Relaxed structures: Al7P3As4

One point defect at a time was put into Al7P3As4: Al vacancy (site 6 of 7); As-on-P antisite (site 3 of 3); H interstitial. The perfect cell has 28 atoms. Its lattice was held, and the atoms relaxed.

A neutral Al vacancy (site 6 of 7) in Al7P3As4 (P1), 28-atom cell, spin-polarized, relaxed in r2SCAN (VASP):
27
Lattice="-6.5519 1.9765 -0.0015 0 7.9058 0 1.1885 -3.9529 -11.7853" pbc="T T T"
Al 1.146 -0.008 -11.732
Al 1.154 3.964 -11.722
P -1.207 0.007 -11.425
P -1.208 3.945 -11.417
Al -1.793 -1.969 -10.223
Al -1.811 1.967 -10.192
As -4.193 1.924 -9.615
As -4.178 6.002 -9.593
Al -4.731 3.956 -8.34
As -0.608 -1.987 -8.086
As -0.606 1.985 -8.05
Al -1.206 -0.004 -6.794
Al -1.229 3.957 -6.764
P -3.562 3.956 -6.272
P -3.49 -0.011 -6.182
Al -4.122 1.985 -5.053
Al -4.131 5.914 -5.045
As 0 -0.003 -4.648
As -0.003 3.953 -4.645
Al -0.649 1.975 -3.367
Al -0.643 5.928 -3.358
P -2.986 1.974 -2.949
P -2.983 5.928 -2.949
Al -3.543 3.953 -1.717
Al -3.534 7.902 -1.716
As -5.961 3.953 -1.261
As -5.95 7.91 -1.244

A neutral Al vacancy (site 6 of 7) in Al7P3As4 (P1), 28-atom cell, spin-polarized, relaxed in PBEsol (GPAW) (doubtful):
27
Lattice="-6.5589 1.9792 -0.0022 0 7.9168 0 1.1886 -3.9584 -11.7955" pbc="T T T"
Al 1.098 -0.005 -11.718
Al 1.115 3.991 -11.657
P -1.265 -0.002 -11.429
P -1.267 3.975 -11.379
Al -1.851 1.962 -10.18
Al -1.831 -1.947 -10.131
As -4.262 1.933 -9.563
As -4.266 6.105 -9.448
Al -4.758 3.98 -8.299
As -0.33 -1.998 -8.178
As -0.631 1.971 -8.037
Al -1.19 -0.088 -6.83
Al -1.194 4.018 -6.812
P -3.533 -0.064 -6.432
P -3.527 3.955 -6.267
Al -4.058 1.897 -5.143
Al -4.104 5.963 -5.098
As 0.046 -0.021 -4.679
As 0.018 3.965 -4.659
Al -0.64 1.964 -3.391
Al -0.634 5.941 -3.352
P -2.989 1.958 -2.98
P -2.988 5.948 -2.962
Al -3.564 3.952 -1.749
Al -3.545 7.916 -1.709
As -5.988 3.956 -1.242
As -5.971 7.943 -1.196

A neutral As-on-P antisite (site 3 of 3) in Al7P3As4 (P1), 28-atom cell, relaxed in r2SCAN (VASP):
28
Lattice="-6.5519 1.9765 -0.0015 0 7.9058 0 1.1885 -3.9529 -11.7853" pbc="T T T"
Al 1.146 0.006 -11.768
Al 1.142 3.947 -11.775
P -1.194 0.002 -11.4
P -1.199 3.951 -11.416
Al -1.765 -1.979 -10.2
Al -1.761 1.979 -10.192
As -4.152 1.987 -9.669
As -4.151 5.918 -9.68
Al -4.748 -0.006 -8.399
Al -4.722 3.958 -8.342
As -0.61 -1.987 -8.044
As -0.595 1.988 -8.037
Al -1.19 0.002 -6.76
Al -1.249 3.952 -6.743
As -3.573 0 -6.261
P -3.572 3.953 -6.261
Al -4.136 2.018 -4.996
Al -4.144 5.888 -5.002
As -0.005 0.009 -4.627
As -0.017 3.944 -4.634
Al -0.649 5.928 -3.365
Al -0.659 1.979 -3.348
P -2.987 1.985 -2.918
P -2.982 5.921 -2.928
Al -3.534 3.956 -1.691
Al -3.539 7.903 -1.711
As -5.952 3.955 -1.254
As -5.954 7.904 -1.27

A neutral As-on-P antisite (site 3 of 3) in Al7P3As4 (P1), 28-atom cell, relaxed in PBEsol (GPAW):
28
Lattice="-6.5589 1.9792 -0.0022 0 7.9168 0 1.1886 -3.9584 -11.7955" pbc="T T T"
Al 1.145 0.007 -11.776
Al 1.14 3.952 -11.784
P -1.198 0.003 -11.412
P -1.203 3.956 -11.43
Al -1.767 -1.982 -10.216
Al -1.763 1.982 -10.207
As -4.156 1.991 -9.675
As -4.155 5.924 -9.688
Al -4.752 -0.007 -8.404
Al -4.726 3.964 -8.344
As -0.613 -1.991 -8.056
As -0.597 1.992 -8.05
Al -1.192 0.002 -6.771
Al -1.253 3.957 -6.751
As -3.577 0 -6.262
P -3.576 3.958 -6.261
Al -4.14 2.022 -4.996
Al -4.147 5.894 -5.003
As -0.006 0.01 -4.632
As -0.018 3.949 -4.64
Al -0.652 5.936 -3.369
Al -0.663 1.982 -3.349
P -2.992 1.988 -2.917
P -2.986 5.929 -2.929
Al -3.537 3.962 -1.693
Al -3.542 7.913 -1.716
As -5.957 3.961 -1.254
As -5.96 7.914 -1.272

A neutral H interstitial in Al7P3As4 (P1), 28-atom cell, relaxed in r2SCAN (VASP):
29
Lattice="-6.5519 1.9765 -0.0015 0 7.9058 0 1.1885 -3.9529 -11.7853" pbc="T T T"
Al 1.119 3.955 -11.782
P -1.194 0.016 -11.443
P -1.214 3.963 -11.394
Al -1.753 -1.942 -10.203
Al -1.724 1.974 -10.164
As -4.143 1.893 -9.709
As -4.148 5.97 -9.694
H -2.473 3.776 -8.512
Al -4.745 -0.012 -8.317
Al -4.335 3.933 -8.348
As -0.422 1.952 -8.087
As -0.611 -1.926 -8.039
Al -1.407 3.927 -6.965
Al -1.228 0.052 -6.763
P -3.562 0.02 -6.261
P -3.615 3.969 -6.097
Al -4.163 1.959 -4.994
Al -4.187 5.978 -4.995
As -0.078 3.973 -4.761
As -0.033 -0.002 -4.634
Al -0.655 2.017 -3.403
Al -0.685 5.904 -3.391
P -2.984 1.974 -2.932
P -3.01 5.953 -2.929
Al -3.541 3.96 -1.726
Al -3.536 7.918 -1.691
As -5.96 3.952 -1.294
As -5.965 7.907 -1.286
Al -0.054 3.948 -0.008

A neutral H interstitial in Al7P3As4 (P1), 28-atom cell, relaxed in PBEsol (GPAW):
29
Lattice="-6.5589 1.9792 -0.0022 0 7.9168 0 1.1886 -3.9584 -11.7955" pbc="T T T"
Al 1.111 3.96 -11.79
P -1.205 0.025 -11.442
P -1.222 3.969 -11.401
Al -1.76 -1.945 -10.211
Al -1.734 1.99 -10.153
As -4.154 1.89 -9.712
As -4.16 5.978 -9.699
H -2.457 3.798 -8.588
Al -4.35 3.932 -8.352
Al -4.753 -0.014 -8.309
As -0.394 1.952 -8.096
As -0.616 -1.923 -8.044
Al -1.413 3.922 -6.991
Al -1.23 0.063 -6.765
P -3.562 0.019 -6.256
P -3.614 3.97 -6.105
Al -4.165 1.961 -4.994
Al -4.188 5.983 -4.998
As -0.08 3.978 -4.792
As -0.033 -0.004 -4.633
Al -0.655 2.028 -3.407
Al -0.686 5.902 -3.392
P -2.985 1.979 -2.93
P -3.013 5.958 -2.929
Al -3.542 3.966 -1.721
Al -3.536 7.928 -1.693
As -5.967 3.957 -1.296
As -5.97 7.914 -1.286
Al -0.065 3.95 -0.001
